Relaxed structures: WMoN

A uniaxial stress strained WMoN along [110]. Positive strain is tensile. The atoms and the rest of the lattice relaxed, so that the only stress is the imposed one.

WMoN (I41md), -2% uniaxial strain along [110], relaxed in PBEsol (VASP):
{"group": "Fdd2", "cell": {"a": 5.873, "b": 6.021, "c": 7.993}, "sites": [["Mo", "8a", 0, 0, 0.9877], ["N", "8a", 0, 0, 0.2501], ["W", "8a", 0, 0, 0.5122]]}

WMoN (I41md), -2% uniaxial strain along [110], relaxed in PBE (CP2K):
{"group": "Fdd2", "cell": {"a": 5.929, "b": 6.073, "c": 8.04}, "sites": [["Mo", "8a", 0, 0, 0.9863], ["N", "8a", 0, 0, 0.2512], ["W", "8a", 0, 0, 0.5125]]}

WMoN (I41md), -1% uniaxial strain along [110], relaxed in PBEsol (VASP):
{"group": "Fdd2", "cell": {"a": 5.933, "b": 6.007, "c": 7.955}, "sites": [["Mo", "8a", 0, 0, 0.987], ["N", "8a", 0, 0, 0.2501], ["W", "8a", 0, 0, 0.5129]]}

WMoN (I41md), -1% uniaxial strain along [110], relaxed in PBE (CP2K):
{"group": "Fdd2", "cell": {"a": 5.99, "b": 6.061, "c": 8.0}, "sites": [["Mo", "8a", 0, 0, 0.9856], ["N", "8a", 0, 0, 0.2512], ["W", "8a", 0, 0, 0.5132]]}

WMoN (I41md), +1% uniaxial strain along [110], relaxed in PBEsol (VASP):
{"group": "Fdd2", "cell": {"a": 5.98, "b": 6.053, "c": 7.886}, "sites": [["Mo", "8a", 0, 0, 0.2644], ["N", "8a", 0, 0, 0.9999], ["W", "8a", 0, 0, 0.7358]]}

WMoN (I41md), +1% uniaxial strain along [110], relaxed in PBE (CP2K):
{"group": "Fdd2", "cell": {"a": 6.037, "b": 6.111, "c": 7.929}, "sites": [["Mo", "8a", 0, 0, 0.2657], ["N", "8a", 0, 0, 0.9988], ["W", "8a", 0, 0, 0.7356]]}

WMoN (I41md), +2% uniaxial strain along [110], relaxed in PBEsol (VASP):
{"group": "Fdd2", "cell": {"a": 5.967, "b": 6.113, "c": 7.854}, "sites": [["Mo", "8a", 0, 0, 0.265], ["N", "8a", 0, 0, 0.9999], ["W", "8a", 0, 0, 0.7352]]}

WMoN (I41md), +2% uniaxial strain along [110], relaxed in PBE (CP2K):
{"group": "Fdd2", "cell": {"a": 6.025, "b": 6.171, "c": 7.896}, "sites": [["Mo", "8a", 0, 0, 0.2663], ["N", "8a", 0, 0, 0.9987], ["W", "8a", 0, 0, 0.735]]}

WMoN (I41md), +2% uniaxial strain along [110], other dimensions held, relaxed in PBEsol (VASP):
{"group": "Fdd2", "cell": {"a": 5.993, "b": 6.113, "c": 7.92}, "sites": [["Mo", "8a", 0, 0, 0.2641], ["N", "8a", 0, 0, 0.9998], ["W", "8a", 0, 0, 0.7361]]}

WMoN (I41md), +2% uniaxial strain along [110], other dimensions held, relaxed in PBE (CP2K):
{"group": "Fdd2", "cell": {"a": 6.05, "b": 6.171, "c": 7.961}, "sites": [["Mo", "8a", 0, 0, 0.2655], ["N", "8a", 0, 0, 0.9987], ["W", "8a", 0, 0, 0.7358]]}
